Relaxed structures: CsHClF

Films of CsHClF with (010) faces were cut to different thicknesses. Each has the bulk's composition, and bare surfaces. Indices refer to the conventional cell of the ordered crystal (Ima2). The in-plane lattice was held at the bulk's, and all atoms relaxed.

CsHClF (Ima2), relaxed in PBEsol (GPAW):
{"group": "Ima2", "cell": {"a": 8.346, "b": 6.885, "c": 6.717}, "sites": [["Cl", "4b", 0.25, 0.6223, 0.1021], ["Cs", "4a", 0, 0, 0.218], ["F", "4b", 0.25, 0.1631, 0.8938], ["H", "4b", 0.25, 0.0578, 0.7861]]}

The (010) surface of CsHClF (Ima2), 3.4 Å film, relaxed in PBEsol (GPAW):
8
Lattice="8.3449 0 0 0 6.7131 0 0 0 15.2524" pbc="T T F"
Cl 0 1.283 6.425
H 0 6.464 7.225
Cs 2.086 3.508 7.626
Cs 6.259 3.508 7.626
F 4.172 5.527 7.584
F 0 5.527 7.669
H 4.172 6.464 8.028
Cl 4.172 1.283 8.828

The (010) surface of CsHClF (Ima2), 6.9 Å film, relaxed in PBEsol (GPAW):
16
Lattice="8.3449 0 0 0 6.7131 0 0 0 18.6992" pbc="T T F"
Cl 0 1.146 6.768
F 4.172 5.395 6.781
H 4.172 6.27 7.286
Cs 2.023 3.612 7.817
Cs 6.322 3.612 7.817
H 0 6.64 7.92
Cl 4.172 1.03 8.32
F 0 5.862 8.642
F 0 2.505 10.057
Cl 4.172 4.386 10.379
H 0 3.283 10.779
Cs 2.023 0.255 10.882
Cs 6.322 0.255 10.882
H 4.172 2.913 11.413
F 4.172 2.039 11.918
Cl 0 4.502 11.931

The (010) surface of CsHClF (Ima2), 10.3 Å film, relaxed in PBEsol (GPAW):
24
Lattice="8.3449 0 0 0 6.7131 0 0 0 22.146" pbc="T T F"
Cl 0 1.069 6.748
F 4.172 5.44 6.851
H 4.172 6.3 7.382
Cs 2.012 3.58 7.73
Cs 6.333 3.58 7.73
H 0 6.578 7.948
Cl 4.172 1.058 8.421
F 0 5.807 8.662
F 0 2.412 9.978
Cl 4.172 4.397 10.25
H 0 3.148 10.698
Cs 2.086 0.266 11.073
Cs 6.259 0.266 11.073
H 4.172 3.148 11.448
Cl 0 4.397 11.896
F 4.172 2.412 12.168
F 4.172 5.807 13.484
Cl 0 1.058 13.725
H 4.172 6.578 14.198
Cs 2.161 3.58 14.416
Cs 6.184 3.58 14.416
H 0 6.3 14.764
F 0 5.44 15.295
Cl 4.172 1.069 15.398
